Relaxed structures: Sc2AlBiO6

Biaxial strain was applied to Sc2AlBiO6 in the (0001) plane. Positive strain is tensile. Indices refer to the conventional cell of the ordered crystal (R3). The atoms and the rest of the lattice relaxed, so that the only stress is the imposed one.

Sc2AlBiO6 (R3), relaxed in PBEsol (GPAW):
{"group": "R3", "cell": {"a": 5.384, "c": 13.713}, "sites": [["Al", "3a", 0, 0, 0.7826], ["Bi", "3a", 0, 0, 0.5089], ["O", "9b", 0.0332, 0.5984, 0.5451], ["O", "9b", 0.0418, 0.3377, 0.3805], ["Sc", "3a", 0, 0, 0.2834], ["Sc", "3a", 0, 0, 0.9943]]}

Sc2AlBiO6 (R3), -2% biaxial strain in the (0001) plane, relaxed in PBEsol (GPAW):
{"group": "R3", "cell": {"a": 5.277, "c": 13.973}, "sites": [["Al", "3a", 0, 0, 0.2167], ["Bi", "3a", 0, 0, 0.493], ["O", "9b", 0.0048, 0.3738, 0.9522], ["O", "9b", 0.1041, 0.7401, 0.7886], ["Sc", "3a", 0, 0, 0.0065], ["Sc", "3a", 0, 0, 0.7151]]}

Sc2AlBiO6 (R3), -1% biaxial strain in the (0001) plane, relaxed in PBEsol (GPAW):
{"group": "R3", "cell": {"a": 5.331, "c": 13.84}, "sites": [["Al", "3a", 0, 0, 0.783], ["Bi", "3a", 0, 0, 0.5079], ["O", "9b", 0.032, 0.5959, 0.5449], ["O", "9b", 0.0412, 0.3379, 0.3808], ["Sc", "3a", 0, 0, 0.2841], ["Sc", "3a", 0, 0, 0.9939]]}

Sc2AlBiO6 (R3), +1% biaxial strain in the (0001) plane, relaxed in PBEsol (GPAW):
{"group": "R3", "cell": {"a": 5.438, "c": 13.588}, "sites": [["Al", "3a", 0, 0, 0.2178], ["Bi", "3a", 0, 0, 0.4901], ["O", "9b", 0.0042, 0.3758, 0.9531], ["O", "9b", 0.1002, 0.7325, 0.788], ["Sc", "3a", 0, 0, 0.0054], ["Sc", "3a", 0, 0, 0.7173]]}

Sc2AlBiO6 (R3), +2% biaxial strain in the (0001) plane, relaxed in PBEsol (GPAW):
{"group": "R3", "cell": {"a": 5.492, "c": 13.471}, "sites": [["Al", "3a", 0, 0, 0.2181], ["Bi", "3a", 0, 0, 0.4891], ["O", "9b", 0.004, 0.3765, 0.9533], ["O", "9b", 0.0991, 0.7303, 0.7878], ["Sc", "3a", 0, 0, 0.0053], ["Sc", "3a", 0, 0, 0.7179]]}

Sc2AlBiO6 (R3), +2% biaxial strain in the (0001) plane, other dimensions held, relaxed in PBEsol (GPAW):
{"group": "R3", "cell": {"a": 5.492, "c": 13.712}, "sites": [["Al", "3a", 0, 0, 0.2176], ["Bi", "3a", 0, 0, 0.4926], ["O", "9b", 0.003, 0.3753, 0.9523], ["O", "9b", 0.0997, 0.7312, 0.7873], ["Sc", "3a", 0, 0, 0.0067], ["Sc", "3a", 0, 0, 0.7181]]}
